Relaxed structures: Ni2GeSi

Hydrostatic pressure was applied to Ni2GeSi. The atoms and the lattice relaxed at each pressure.

Ni2GeSi (P21/m), at 2 GPa, relaxed in PBE:
{"group": "P2_1/m", "cell": {"a": 5.273, "b": 3.391, "c": 5.733, "beta": 90.08}, "sites": [["Ge", "2e", 0.3134, 0.75, 0.9108], ["Ni", "2e", 0.0013, 0.25, 0.7995], ["Ni", "2e", 0.4876, 0.75, 0.3215], ["Si", "2e", 0.1827, 0.25, 0.4206]]}

Ni2GeSi (P21/m), at 4 GPa, relaxed in PBE:
{"group": "P2_1/m", "cell": {"a": 5.256, "b": 3.378, "c": 5.702, "beta": 90.1}, "sites": [["Ge", "2e", 0.3141, 0.75, 0.9105], ["Ni", "2e", 0.0019, 0.25, 0.8005], ["Ni", "2e", 0.4871, 0.75, 0.3219], ["Si", "2e", 0.182, 0.25, 0.4204]]}

Ni2GeSi (P21/m), at 6 GPa, relaxed in PBE:
{"group": "P2_1/m", "cell": {"a": 5.238, "b": 3.367, "c": 5.674, "beta": 90.12}, "sites": [["Ge", "2e", 0.3148, 0.75, 0.9101], ["Ni", "2e", 0.0023, 0.25, 0.8015], ["Ni", "2e", 0.4866, 0.75, 0.3223], ["Si", "2e", 0.1814, 0.25, 0.4201]]}

Ni2GeSi (P21/m), at 8 GPa, relaxed in PBE:
{"group": "P2_1/m", "cell": {"a": 5.221, "b": 3.357, "c": 5.646, "beta": 90.14}, "sites": [["Ge", "2e", 0.3154, 0.75, 0.9098], ["Ni", "2e", 0.0028, 0.25, 0.8023], ["Ni", "2e", 0.4861, 0.75, 0.3226], ["Si", "2e", 0.1807, 0.25, 0.4199]]}
